Computed properties of Mg3STe2 (P-3m1)

Mg3STe2 was derived from Cd3STe2 (P-3m1; itself made from CdTe by substitution) by replacing Cd by Mg.

The geometry is from PBEsol (Quantum ESPRESSO, 45 Ry cutoff) under symmetry constraints. Single-point runs followed with r2SCAN+D3(BJ) (VASP) and optB88-vdW (VASP). Values from the machine-learned potential MACE-MPA-0 follow a separate relaxation.

Computing times, on virtual CPUs of a shared server
Method | k-points | One run
PBEsol (Quantum ESPRESSO) | 7×7×3 | 1.8 min on 1 CPU
optB88-vdW (VASP) | 7×7×3 | not given
r2SCAN+D3(BJ) (VASP) | 7×7×3 | not given
MACE-MPA-0 | n/a | under 1 s on 1 CPU
One run is the wall time to compute the 6-atom cell from scratch, at fixed geometry with those k-points, plus any analysis of its bands, orbitals and charges, which differs between methods.

Spin-orbit coupling is left out of the properties listed below, though the crystal holds Te. The formation energy's elemental references include the S8 molecule.

The crystal is trigonal (P-3m1). Its primitive cell in POSCAR format:
Mg3STe2
1.0
4.0132 0 0
-2.0066 3.4755 0
0 0 9.8275
S Mg Te
1 3 2
Direct
0 0 0.5
0.6667 0.3333 0.644
0.3333 0.6667 0.356
0 0 0
0.6667 0.3333 0.1775
0.3333 0.6667 0.8225

Property | PBEsol | MACE-MPA-0 | r2SCAN+D3(BJ) | optB88-vdW
Band gap (eV) | 0.37 | n/a | 0.95 | 0.49
Formation energy (eV/atom) | −0.980 | −0.962 | n/a | n/a
Volume per atom (Å³) | 22.85 | 23.61 | n/a | n/a
Bulk modulus (GPa) | n/a | 50 | n/a | n/a
Harmonic-mean electron mass (m_e) | 0.242 | n/a | 0.266 | 0.250
Harmonic-mean hole mass (m_e) | 0.32 | n/a | 0.37 | 0.35

In PBEsol the gap is indirect; the valence edge is mainly Te p; the conduction edge is mainly Mg s.

At 0 K, MACE-MPA-0 finds no imaginary vibration in a supercell of 24 atoms.